Relaxed structures: AlCl3

Biaxial strain was applied to AlCl3 in the (001) plane. Positive strain is tensile. The atoms and the rest of the lattice relaxed, so that the only stress is the imposed one.

AlCl3 (C2/m), relaxed in PBE+D3 (SIESTA):
{"group": "C2/m", "cell": {"a": 5.997, "b": 10.377, "c": 6.235, "beta": 108.5}, "sites": [["Al", "4g", 0, 0.1666, 0], ["Cl", "4i", 0.2171, 0, 0.2291], ["Cl", "8j", 0.2469, 0.1783, 0.7732]]}

AlCl3 (C2/m), -0.75% biaxial strain in the (001) plane, relaxed in PBE+D3(BJ) (Quantum ESPRESSO):
{"group": "C2/m", "cell": {"a": 5.899, "b": 10.211, "c": 6.198, "beta": 108.06}, "sites": [["Al", "4g", 0, 0.1666, 0], ["Cl", "4i", 0.2183, 0, 0.228], ["Cl", "8j", 0.2491, 0.1773, 0.7738]]}

AlCl3 (C2/m), -0.75% biaxial strain in the (001) plane, relaxed in PBE+D3 (SIESTA):
{"group": "C2/m", "cell": {"a": 5.952, "b": 10.3, "c": 6.243, "beta": 108.37}, "sites": [["Al", "4g", 0, 0.1666, 0], ["Cl", "4i", 0.2194, 0, 0.2292], ["Cl", "8j", 0.2476, 0.1774, 0.773]]}

AlCl3 (C2/m), +0.75% biaxial strain in the (001) plane, relaxed in PBE+D3(BJ) (Quantum ESPRESSO):
{"group": "C2/m", "cell": {"a": 5.988, "b": 10.365, "c": 6.184, "beta": 108.34}, "sites": [["Al", "4g", 0, 0.1665, 0], ["Cl", "4i", 0.2138, 0, 0.2278], ["Cl", "8j", 0.2474, 0.1793, 0.7742]]}

AlCl3 (C2/m), +0.75% biaxial strain in the (001) plane, relaxed in PBE+D3 (SIESTA):
{"group": "C2/m", "cell": {"a": 6.042, "b": 10.456, "c": 6.228, "beta": 108.64}, "sites": [["Al", "4g", 0, 0.1666, 0], ["Cl", "4i", 0.2149, 0, 0.2291], ["Cl", "8j", 0.2461, 0.1793, 0.7734]]}

AlCl3 (C2/m), +1.5% biaxial strain in the (001) plane, relaxed in PBE+D3(BJ) (Quantum ESPRESSO):
{"group": "C2/m", "cell": {"a": 6.033, "b": 10.442, "c": 6.178, "beta": 108.48}, "sites": [["Al", "4g", 0, 0.1665, 0], ["Cl", "4i", 0.2115, 0, 0.2278], ["Cl", "8j", 0.2466, 0.1803, 0.7744]]}

AlCl3 (C2/m), +1.5% biaxial strain in the (001) plane, relaxed in PBE+D3 (SIESTA):
{"group": "C2/m", "cell": {"a": 6.087, "b": 10.533, "c": 6.221, "beta": 108.77}, "sites": [["Al", "4g", 0, 0.1666, 0], ["Cl", "4i", 0.2126, 0, 0.2291], ["Cl", "8j", 0.2453, 0.1803, 0.7735]]}

AlCl3 (C2/m), +1.5% biaxial strain in the (001) plane, other dimensions held, relaxed in PBE+D3(BJ) (Quantum ESPRESSO):
{"group": "C2/m", "cell": {"a": 6.033, "b": 10.442, "c": 6.201, "beta": 108.47}, "sites": [["Al", "4g", 0, 0.1665, 0], ["Cl", "4i", 0.2115, 0, 0.227], ["Cl", "8j", 0.2465, 0.1803, 0.7751]]}

AlCl3 (C2/m), +1.5% biaxial strain in the (001) plane, other dimensions held, relaxed in PBE+D3 (SIESTA):
{"group": "C2/m", "cell": {"a": 6.087, "b": 10.533, "c": 6.244, "beta": 108.73}, "sites": [["Al", "4g", 0, 0.1666, 0], ["Cl", "4i", 0.2125, 0, 0.2283], ["Cl", "8j", 0.2454, 0.1803, 0.7742]]}
